Relaxed structures: SnGe4SiN8

In SnGe4SiN8, every Sn atom was replaced by Zr, Hf or Pb. Each began in the structure of SnGe4SiN8, and the atoms and the lattice relaxed within its symmetry.

SnGe4SiN8 (R3m), relaxed in r2SCAN (our DFT code):
{"group": "R3m", "cell": {"a": 5.843, "c": 14.434}, "sites": [["Ge", "3a", 0, 0, 0.7471], ["Ge", "9b", 0.0007, 0.5004, 0.6252], ["N", "3a", 0, 0, 0.3722], ["N", "3a", 0, 0, 0.882], ["N", "9b", 0.0001, 0.5001, 0.8803], ["N", "9b", 0.173, 0.346, 0.7009], ["Si", "3a", 0, 0, 0.5035], ["Sn", "3a", 0, 0, 0.1258]]}

SnGe4SiN8 (R3m), relaxed in SCAN+rVV10 (VASP):
{"group": "R3m", "cell": {"a": 5.839, "c": 14.414}, "sites": [["Ge", "3a", 0, 0, 0.747], ["Ge", "9b", 0.0006, 0.5003, 0.6252], ["N", "3a", 0, 0, 0.3725], ["N", "3a", 0, 0, 0.882], ["N", "9b", 0.1669, 0.3339, 0.2136], ["N", "9b", 0.1729, 0.3458, 0.701], ["Si", "3a", 0, 0, 0.5033], ["Sn", "3a", 0, 0, 0.1258]]}

ZrGe4SiN8 (R3m), relaxed in r2SCAN (our DFT code):
{"group": "R3m", "cell": {"a": 5.906, "c": 14.409}, "sites": [["Ge", "3a", 0, 0, 0.7447], ["Ge", "9b", 0.0041, 0.502, 0.6267], ["N", "3a", 0, 0, 0.3677], ["N", "3a", 0, 0, 0.8834], ["N", "9b", 0.1712, 0.3425, 0.2115], ["N", "9b", 0.172, 0.344, 0.7007], ["Si", "3a", 0, 0, 0.505], ["Zr", "3a", 0, 0, 0.1323]]}

ZrGe4SiN8 (R3m), relaxed in PBEsol (our DFT code):
{"group": "R3m", "cell": {"a": 5.919, "c": 14.367}, "sites": [["Ge", "3a", 0, 0, 0.7447], ["Ge", "9b", 0.0048, 0.5024, 0.6269], ["N", "3a", 0, 0, 0.3677], ["N", "3a", 0, 0, 0.8833], ["N", "9b", 0.1716, 0.3432, 0.2108], ["N", "9b", 0.1725, 0.3451, 0.701], ["Si", "3a", 0, 0, 0.5041], ["Zr", "3a", 0, 0, 0.1341]]}

ZrGe4SiN8 (R3m), relaxed in SCAN+rVV10 (VASP):
{"group": "R3m", "cell": {"a": 5.9, "c": 14.378}, "sites": [["Ge", "3a", 0, 0, 0.7448], ["Ge", "9b", 0.0041, 0.502, 0.6266], ["N", "3a", 0, 0, 0.3682], ["N", "3a", 0, 0, 0.8833], ["N", "9b", 0.1715, 0.3429, 0.2114], ["N", "9b", 0.172, 0.3439, 0.7009], ["Si", "3a", 0, 0, 0.5047], ["Zr", "3a", 0, 0, 0.1324]]}

HfGe4SiN8 (R3m), relaxed in r2SCAN (our DFT code):
{"group": "R3m", "cell": {"a": 5.888, "c": 14.39}, "sites": [["Ge", "3a", 0, 0, 0.7453], ["Ge", "9b", 0.0031, 0.5015, 0.6263], ["Hf", "3a", 0, 0, 0.1305], ["N", "3a", 0, 0, 0.3683], ["N", "3a", 0, 0, 0.8835], ["N", "9b", 0.17, 0.3401, 0.2116], ["N", "9b", 0.1723, 0.3447, 0.7014], ["Si", "3a", 0, 0, 0.5049]]}

HfGe4SiN8 (R3m), relaxed in SCAN+rVV10 (VASP):
{"group": "R3m", "cell": {"a": 5.877, "c": 14.331}, "sites": [["Ge", "3a", 0, 0, 0.7455], ["Ge", "9b", 0.0034, 0.5017, 0.6263], ["Hf", "3a", 0, 0, 0.131], ["N", "3a", 0, 0, 0.3688], ["N", "3a", 0, 0, 0.8832], ["N", "9b", 0.17, 0.34, 0.2111], ["N", "9b", 0.1726, 0.3452, 0.7017], ["Si", "3a", 0, 0, 0.5041]]}

PbGe4SiN8 (R3m), relaxed in PBEsol (our DFT code):
{"group": "R3m", "cell": {"a": 5.903, "c": 14.663}, "sites": [["Ge", "3a", 0, 0, 0.2544], ["Ge", "9b", 0.167, 0.334, 0.7082], ["N", "3a", 0, 0, 0.1187], ["N", "3a", 0, 0, 0.627], ["N", "9b", 0.0055, 0.5028, 0.1164], ["N", "9b", 0.0079, 0.504, 0.6358], ["Pb", "3a", 0, 0, 0.874], ["Si", "3a", 0, 0, 0.4948]]}

PbGe4SiN8 (R3m), relaxed in SCAN+rVV10 (VASP):
{"group": "R3m", "cell": {"a": 5.887, "c": 14.632}, "sites": [["Ge", "3a", 0, 0, 0.7456], ["Ge", "9b", 0.0007, 0.5003, 0.6253], ["N", "3a", 0, 0, 0.373], ["N", "3a", 0, 0, 0.8813], ["N", "9b", 0.1696, 0.3392, 0.2167], ["N", "9b", 0.1705, 0.341, 0.6976], ["Pb", "3a", 0, 0, 0.126], ["Si", "3a", 0, 0, 0.5054]]}
